Relaxed structures: BeAl13P4As10

A second Be atom was put on Al sites at different distances from the first, in Be-doped Al7P2As5. All runs used one cell of 28 atoms, in which the atoms and the lattice relaxed.

BeAl13P4As10 (C2), relaxed in r2SCAN:
{"group": "C2", "cell": {"a": 5.585, "b": 39.133, "c": 5.585, "beta": 90.23}, "sites": [["Al", "2a", 0, 0.1411, 0], ["Al", "2a", 0, 0.2894, 0], ["Al", "2a", 0, 0.4245, 0], ["Al", "2a", 0, 0.5722, 0], ["Al", "2a", 0, 0.7146, 0], ["Al", "2a", 0, 0.8596, 0], ["Al", "2a", 0, 0.9987, 0], ["Al", "2b", 0, 0.0723, 0.5], ["Al", "2b", 0, 0.2152, 0.5], ["Al", "2b", 0, 0.4983, 0.5], ["Al", "2b", 0, 0.6411, 0.5], ["Al", "2b", 0, 0.7894, 0.5], ["Al", "2b", 0, 0.9245, 0.5], ["As", "4c", 0.236, 0.3256, 0.736], ["As", "4c", 0.2484, 0.7516, 0.7516], ["As", "4c", 0.2489, 0.9617, 0.2488], ["As", "4c", 0.2493, 0.1778, 0.7491], ["As", "4c", 0.2496, 0.5354, 0.2506], ["Be", "2b", 0, 0.3607, 0.5], ["P", "4c", 0.2389, 0.3905, 0.2612], ["P", "4c", 0.2499, 0.6066, 0.7503]]}

BeAl13P4As10 (C2), relaxed in PBEsol:
{"group": "C2", "cell": {"a": 5.577, "b": 39.065, "c": 5.577, "beta": 90.22}, "sites": [["Al", "2a", 0, 0.1411, 0], ["Al", "2a", 0, 0.2897, 0], ["Al", "2a", 0, 0.4241, 0], ["Al", "2a", 0, 0.5723, 0], ["Al", "2a", 0, 0.7147, 0], ["Al", "2a", 0, 0.8596, 0], ["Al", "2a", 0, 0.9986, 0], ["Al", "2b", 0, 0.0723, 0.5], ["Al", "2b", 0, 0.2155, 0.5], ["Al", "2b", 0, 0.498, 0.5], ["Al", "2b", 0, 0.6411, 0.5], ["Al", "2b", 0, 0.7897, 0.5], ["Al", "2b", 0, 0.9241, 0.5], ["As", "4c", 0.234, 0.3261, 0.734], ["As", "4c", 0.2481, 0.7519, 0.7519], ["As", "4c", 0.2487, 0.9614, 0.2487], ["As", "4c", 0.2491, 0.1779, 0.749], ["As", "4c", 0.2494, 0.5353, 0.2507], ["Be", "2b", 0, 0.3607, 0.5], ["P", "4c", 0.2374, 0.3901, 0.2626], ["P", "4c", 0.2499, 0.6066, 0.7503]]}

BeAl6P2As5 (C2), close pair, relaxed in r2SCAN:
{"group": "C2", "cell": {"a": 5.553, "b": 38.704, "c": 5.571, "beta": 90.01}, "sites": [["Al", "2a", 0, 0.0041, 0], ["Al", "2a", 0, 0.1376, 0], ["Al", "2a", 0, 0.2848, 0], ["Al", "2a", 0, 0.4294, 0], ["Al", "2a", 0, 0.709, 0], ["Al", "2a", 0, 0.8592, 0], ["Al", "2b", 0, 0.076, 0.5], ["Al", "2b", 0, 0.2095, 0.5], ["Al", "2b", 0, 0.3593, 0.5], ["Al", "2b", 0, 0.5045, 0.5], ["Al", "2b", 0, 0.7842, 0.5], ["Al", "2b", 0, 0.9289, 0.5], ["As", "4c", 0.2371, 0.672, 0.265], ["As", "4c", 0.2372, 0.5415, 0.235], ["As", "4c", 0.249, 0.2471, 0.248], ["As", "4c", 0.2491, 0.9665, 0.252], ["As", "4c", 0.2494, 0.8219, 0.2509], ["Be", "2a", 0, 0.5763, 0], ["Be", "2b", 0, 0.6372, 0.5], ["P", "4c", 0.2253, 0.6068, 0.75], ["P", "4c", 0.2495, 0.3941, 0.2492]]}

BeAl6P2As5 (C2), close pair, relaxed in PBEsol:
{"group": "C2", "cell": {"a": 5.544, "b": 38.607, "c": 5.56, "beta": 90.01}, "sites": [["Al", "2a", 0, 0.1407, 0], ["Al", "2a", 0, 0.2916, 0], ["Al", "2a", 0, 0.5703, 0], ["Al", "2a", 0, 0.7153, 0], ["Al", "2a", 0, 0.8628, 0], ["Al", "2a", 0, 0.9956, 0], ["Al", "2b", 0, 0.071, 0.5], ["Al", "2b", 0, 0.2161, 0.5], ["Al", "2b", 0, 0.4949, 0.5], ["Al", "2b", 0, 0.6406, 0.5], ["Al", "2b", 0, 0.791, 0.5], ["Al", "2b", 0, 0.9237, 0.5], ["As", "4c", 0.2356, 0.3287, 0.7328], ["As", "4c", 0.2356, 0.4577, 0.7672], ["As", "4c", 0.2488, 0.7533, 0.7527], ["As", "4c", 0.249, 0.0331, 0.7474], ["As", "4c", 0.2491, 0.1781, 0.7487], ["Be", "2a", 0, 0.4234, 0], ["Be", "2b", 0, 0.3631, 0.5], ["P", "4c", 0.2222, 0.3932, 0.25], ["P", "4c", 0.2492, 0.6057, 0.7512]]}

BeAl6P2As5 (C2), middle pair, relaxed in r2SCAN:
{"group": "C2", "cell": {"a": 5.546, "b": 38.94, "c": 5.547, "beta": 90.08}, "sites": [["Al", "2a", 0, 0.14, 0], ["Al", "2a", 0, 0.2896, 0], ["Al", "2a", 0, 0.4267, 0], ["Al", "2a", 0, 0.5699, 0], ["Al", "2a", 0, 0.7142, 0], ["Al", "2a", 0, 0.8605, 0], ["Al", "2a", 0, 0.9988, 0], ["Al", "2b", 0, 0.07, 0.5], ["Al", "2b", 0, 0.2148, 0.5], ["Al", "2b", 0, 0.6395, 0.5], ["Al", "2b", 0, 0.7896, 0.5], ["Al", "2b", 0, 0.9267, 0.5], ["As", "4c", 0.2357, 0.3264, 0.7356], ["As", "4c", 0.2363, 0.5326, 0.2638], ["As", "4c", 0.2371, 0.4649, 0.7371], ["As", "4c", 0.2486, 0.7516, 0.7516], ["As", "4c", 0.2498, 0.1771, 0.7488], ["Be", "2b", 0, 0.3615, 0.5], ["Be", "2b", 0, 0.4987, 0.5], ["P", "4c", 0.2393, 0.3922, 0.2607], ["P", "4c", 0.2489, 0.105, 0.2486]]}

BeAl6P2As5 (C2), middle pair, relaxed in PBEsol:
{"group": "C2", "cell": {"a": 5.534, "b": 38.871, "c": 5.534, "beta": 90.1}, "sites": [["Al", "2a", 0, 0.1398, 0], ["Al", "2a", 0, 0.29, 0], ["Al", "2a", 0, 0.4267, 0], ["Al", "2a", 0, 0.5696, 0], ["Al", "2a", 0, 0.7142, 0], ["Al", "2a", 0, 0.8607, 0], ["Al", "2a", 0, 0.9987, 0], ["Al", "2b", 0, 0.0697, 0.5], ["Al", "2b", 0, 0.215, 0.5], ["Al", "2b", 0, 0.6392, 0.5], ["Al", "2b", 0, 0.7899, 0.5], ["Al", "2b", 0, 0.9267, 0.5], ["As", "4c", 0.2337, 0.327, 0.7335], ["As", "4c", 0.2347, 0.5321, 0.2655], ["As", "4c", 0.2356, 0.465, 0.7356], ["As", "4c", 0.2482, 0.7519, 0.7521], ["As", "4c", 0.2498, 0.177, 0.7482], ["Be", "2b", 0, 0.3619, 0.5], ["Be", "2b", 0, 0.4985, 0.5], ["P", "4c", 0.238, 0.392, 0.262], ["P", "4c", 0.2486, 0.1048, 0.2483]]}

BeAl6P2As5 (C2), far pair, relaxed in r2SCAN:
{"group": "C2", "cell": {"a": 5.546, "b": 38.928, "c": 5.546, "beta": 90.07}, "sites": [["Al", "2a", 0, 0.1395, 0], ["Al", "2a", 0, 0.2896, 0], ["Al", "2a", 0, 0.4267, 0], ["Al", "2a", 0, 0.5699, 0], ["Al", "2a", 0, 0.7142, 0], ["Al", "2a", 0, 0.8609, 0], ["Al", "2b", 0, 0.0699, 0.5], ["Al", "2b", 0, 0.2148, 0.5], ["Al", "2b", 0, 0.4984, 0.5], ["Al", "2b", 0, 0.6399, 0.5], ["Al", "2b", 0, 0.7896, 0.5], ["Al", "2b", 0, 0.9267, 0.5], ["As", "4c", 0.2349, 0.9649, 0.2349], ["As", "4c", 0.2364, 0.3265, 0.7365], ["As", "4c", 0.237, 0.0325, 0.7629], ["As", "4c", 0.2485, 0.7516, 0.7513], ["As", "4c", 0.2489, 0.1771, 0.7498], ["Be", "2a", 0, 0.9991, 0], ["Be", "2b", 0, 0.3612, 0.5], ["P", "4c", 0.237, 0.3922, 0.2631], ["P", "4c", 0.2487, 0.605, 0.749]]}

BeAl6P2As5 (C2), far pair, relaxed in PBEsol:
{"group": "C2", "cell": {"a": 5.534, "b": 38.856, "c": 5.534, "beta": 90.09}, "sites": [["Al", "2a", 0, 0.1392, 0], ["Al", "2a", 0, 0.29, 0], ["Al", "2a", 0, 0.4267, 0], ["Al", "2a", 0, 0.5696, 0], ["Al", "2a", 0, 0.7142, 0], ["Al", "2a", 0, 0.8612, 0], ["Al", "2b", 0, 0.0697, 0.5], ["Al", "2b", 0, 0.2149, 0.5], ["Al", "2b", 0, 0.4982, 0.5], ["Al", "2b", 0, 0.6398, 0.5], ["Al", "2b", 0, 0.79, 0.5], ["Al", "2b", 0, 0.9267, 0.5], ["As", "4c", 0.233, 0.9649, 0.233], ["As", "4c", 0.2346, 0.3271, 0.7348], ["As", "4c", 0.2356, 0.032, 0.7642], ["As", "4c", 0.2481, 0.7519, 0.7515], ["As", "4c", 0.2485, 0.177, 0.7498], ["Be", "2a", 0, 0.999, 0], ["Be", "2b", 0, 0.3614, 0.5], ["P", "4c", 0.2353, 0.3921, 0.2648], ["P", "4c", 0.2485, 0.6047, 0.7488]]}
